Relaxed structures: NbFeSb

Biaxial strain was applied to NbFeSb in the (001) plane. Positive strain is tensile. The atoms and the rest of the lattice relaxed, so that the only stress is the imposed one.

NbFeSb (F-43m), relaxed in r2SCAN (VASP):
{"group": "F-43m", "cell": {"a": 5.923}, "sites": [["Fe", "4c", 0.25, 0.25, 0.25], ["Nb", "4a", 0, 0, 0], ["Sb", "4b", 0, 0, 0.5]]}

NbFeSb (F-43m), -1% biaxial strain in the (001) plane, relaxed in r2SCAN (VASP):
{"group": "I-4m2", "cell": {"a": 4.146, "c": 5.958}, "sites": [["Fe", "2d", 0, 0.5, 0.75], ["Nb", "2a", 0, 0, 0], ["Sb", "2b", 0, 0, 0.5]]}

NbFeSb (F-43m), -1% biaxial strain in the (001) plane, relaxed in PBEsol (VASP):
{"group": "I-4m2", "cell": {"a": 4.122, "c": 5.925}, "sites": [["Fe", "2d", 0, 0.5, 0.75], ["Nb", "2a", 0, 0, 0], ["Sb", "2b", 0, 0, 0.5]]}

NbFeSb (F-43m), -2% biaxial strain in the (001) plane, relaxed in r2SCAN (VASP):
{"group": "I-4m2", "cell": {"a": 4.104, "c": 5.996}, "sites": [["Fe", "2d", 0, 0.5, 0.75], ["Nb", "2a", 0, 0, 0], ["Sb", "2b", 0, 0, 0.5]]}

NbFeSb (F-43m), -2% biaxial strain in the (001) plane, relaxed in PBEsol (VASP):
{"group": "I-4m2", "cell": {"a": 4.08, "c": 5.965}, "sites": [["Fe", "2d", 0, 0.5, 0.75], ["Nb", "2a", 0, 0, 0], ["Sb", "2b", 0, 0, 0.5]]}

NbFeSb (F-43m), -3% biaxial strain in the (001) plane, relaxed in r2SCAN (VASP):
{"group": "I-4m2", "cell": {"a": 4.063, "c": 6.036}, "sites": [["Fe", "2d", 0, 0.5, 0.75], ["Nb", "2a", 0, 0, 0], ["Sb", "2b", 0, 0, 0.5]]}

NbFeSb (F-43m), -3% biaxial strain in the (001) plane, relaxed in PBEsol (VASP):
{"group": "I-4m2", "cell": {"a": 4.038, "c": 6.008}, "sites": [["Fe", "2d", 0, 0.5, 0.75], ["Nb", "2a", 0, 0, 0], ["Sb", "2b", 0, 0, 0.5]]}

NbFeSb (F-43m), -3% biaxial strain in the (001) plane, other dimensions held, relaxed in r2SCAN (VASP):
{"group": "I-4m2", "cell": {"a": 4.063, "c": 5.923}, "sites": [["Fe", "2d", 0, 0.5, 0.75], ["Nb", "2a", 0, 0, 0], ["Sb", "2b", 0, 0, 0.5]]}

NbFeSb (F-43m), -3% biaxial strain in the (001) plane, other dimensions held, relaxed in PBEsol (VASP):
{"group": "I-4m2", "cell": {"a": 4.038, "c": 5.888}, "sites": [["Fe", "2d", 0, 0.5, 0.75], ["Nb", "2a", 0, 0, 0], ["Sb", "2b", 0, 0, 0.5]]}
